ZnGeWO6 (P-31c)

This crystal was built from ZnSnWO6 (P-31c) by replacing Sn by Ge.

Method
PBEsol: plane-wave DFT (VASP), gave the structure
G0W0@r2SCAN: many-body GW (VASP), at the PBEsol geometry
SevenNet-0: machine-learned potential, relaxed for itself

Computing times, on virtual CPUs of a shared Intel Xeon server
Method | k-points | One run
PBEsol (VASP) | 5×5×3 | 2.6 min on 1 CPU
r2SCAN (VASP) | 5×5×3 | 3.2 min on 4 CPUs
mTASK (VASP) | 5×5×3 | 4.6 min on 2 CPUs
HSE06 (VASP) | 3×3×1 | 1.7 min on 12 CPUs
G0W0@r2SCAN (VASP) | 3×3×2 | 43 min on 16 CPUs
evGW0@r2SCAN (VASP) | 3×3×1 | 9.9 min on 16 CPUs
SevenNet-0 | n/a | under 1 s on 1 CPU
One run is the wall time to compute the 18-atom cell from scratch, at fixed geometry with those k-points, plus any analysis of its bands, orbitals and charges, which differs between methods.

The G0W0@r2SCAN gap is rough, as its basis and k-mesh aren't fully converged. Spin-orbit coupling is left out of the properties listed below, though the crystal holds W.

Structure
data_ZnGeWO6
_symmetry_space_group_name_H-M 'P-31c'
_symmetry_Int_Tables_number 163
_cell_length_a 4.938
_cell_length_b 4.938
_cell_length_c 8.647
_cell_angle_alpha 90
_cell_angle_beta 90
_cell_angle_gamma 120
loop_
_atom_site_label
_atom_site_fract_x
_atom_site_fract_y
_atom_site_fract_z
O1 0.3349 0.0289 0.1225
Zn1 0.3333 0.6667 0.25
Ge1 0 0 0
W1 0.6667 0.3333 0.25

Zn has 6 O at 2.10 Å; Ge has 6 O at 1.91 Å; W has 6 O at 1.92 Å.

Stability
At 0 K, PBEsol finds no imaginary vibration at the zone centre.

Properties
Property | Method and value
Band gap (eV) | PBEsol gives 2.36, G0W0@r2SCAN gives 3.81
Formation energy (eV/atom) | PBEsol gives −1.780
Volume per atom (Å³) | PBEsol gives 10.15, SevenNet-0 gives 10.56
Mean static permittivity | PBEsol gives 31.1
Bulk modulus (GPa) | PBEsol gives 217, SevenNet-0 gives 186
Harmonic-mean electron mass (m_e) | PBEsol gives 1.096

In PBEsol the gap is indirect; the valence edge is mainly O p; the conduction edge is mainly W d and O p. The self-consistent evGW0@r2SCAN in the program VASP gives a band gap of 4.02 eV. The hybrid M08-SO in the program VASP has no result, as it failed a test of convergence.